Computed properties of Ba2Ag2PBi (P-6m2)

This crystal was derived from Ba2Ag2PAs (P-6m2; itself made from BaAgP by substitution) by replacing As by Bi.

Structure relaxed by PBEsol in our DFT code. Relaxed separately: the machine-learned potential SevenNet-0.

Computing times, on virtual CPUs of a shared Intel Xeon (Granite Rapids) server
Method | k-points | One run
PBEsol (our DFT code) | 10×10×5 | 30 s on 1 CPU
MS2 (VASP) | 10×10×5 | not given
SevenNet-0 | n/a | under 1 s on 1 CPU
One run is the wall time to compute the 6-atom cell from scratch, at fixed geometry with those k-points, plus any analysis of its bands, orbitals and charges, which differs between methods.

The density of states is a broadened average over interpolated bands, and can be 20% or more from the value at the Fermi level itself. The orbitals' densities at the program's own Fermi level add up to more than the PBEsol density of states. Two such values in three are over 10% too low, and some by half. The formation energy's elemental references include orthorhombic P.

The crystal is hexagonal (P-6m2). Its primitive cell in extended XYZ format, in Å:
6
Lattice="4.7083 0 0 -2.3542 4.0775 0 0 0 8.9542" pbc="T T T"
P 2.354 1.359 4.477
Bi 0 2.718 0
Ag 0 2.718 4.477
Ag 2.354 1.359 0
Ba 0 0 2.387
Ba 0 0 6.567

At 0 K, PBEsol finds no imaginary vibration at the zone centre.

Property | PBEsol | SevenNet-0
Formation energy (eV/atom) | −0.671 | −0.703
Volume per atom (Å³) | 28.65 | 30.74
Bulk modulus (GPa) | 47 | 39
Density of states at E_F (states/eV per atom) | 0.09 | n/a
Shear modulus (GPa) | 26 | 14
Highest phonon at Γ (cm⁻¹) | 166 | 137

It has no band gap in PBEsol.